Crystal record: Be2Hg2Se3Te (R3m)

This crystal was built from Cd2Zn2Se3Te (R3m; itself made from ZnSe by substitution) by replacing Cd by Be, then replacing Zn by Hg.

r2SCAN: meta-GGA DFT (our DFT code), gave the structure
HSE06: hybrid DFT (VASP), relaxed for itself
PBEsol: plane-wave DFT (our DFT code), relaxed for itself

Computing times, on virtual CPUs of a shared AMD EPYC server
Method | k-points | One run
r2SCAN (our DFT code) | 7×7×7 | 96 s on 1 CPU
r2SCAN (VASP) | 7×7×7 | not given
PBEsol (our DFT code) | 7×7×7 | 57 s on 1 CPU
rSCAN (VASP) | 7×7×7 | not given
sX-LDA (VASP) | 4×4×4 | not given
HSE06 (VASP) | 4×4×4 | not given
One run is the wall time to compute the 8-atom cell from scratch, at fixed geometry with those k-points, plus any analysis of its bands, orbitals and charges, which differs between methods. Semilocal runs correct the energies, forces and stresses of sX-LDA (VASP) and HSE06 (VASP) for a coarse k-mesh, and a single run's time leaves them out.

A machine-learned potential finds that this structure, once disturbed, distorts and gains at least 9 meV per atom. Spin-orbit coupling is left out of the properties listed below, though the crystal holds Hg and Te. The HSE06 k-mesh is coarse, which can put its gap about 0.1 eV off.

Property | Method and value
Band gap (eV) | r2SCAN gives 0.00, HSE06 gives 0.20, PBEsol gives 0.00
Formation energy (eV/atom) | r2SCAN gives −0.392, HSE06 gives −0.414, PBEsol gives −0.308
Volume per atom (Å³) | r2SCAN gives 24.33, HSE06 gives 24.26, PBEsol gives 23.74

It has no band gap in r2SCAN. It has none in sX-LDA either.

At 0 K, r2SCAN finds no imaginary vibration at the zone centre, though PBEsol finds a vibration that is very soft or unstable.

The crystal is trigonal (R3m). Its primitive cell in fractional coordinates:
a, b, c = 4.041, 4.041, 13.96 Å; α, β, γ = 90°, 98.32°, 120°
Hg 0.0252 0.5126 0.5378
Hg 0.4864 0.7432 0.2296
Se 0.6221 0.3111 0.9332
Se 0.1507 0.5754 0.7261
Se 0.0933 0.0467 0.14
Be 0.9878 0.9939 0.9818
Be 0.5154 0.2577 0.7731
Te 0.619 0.8095 0.4284

Be has 4 Se at 2.18 to 2.43 Å.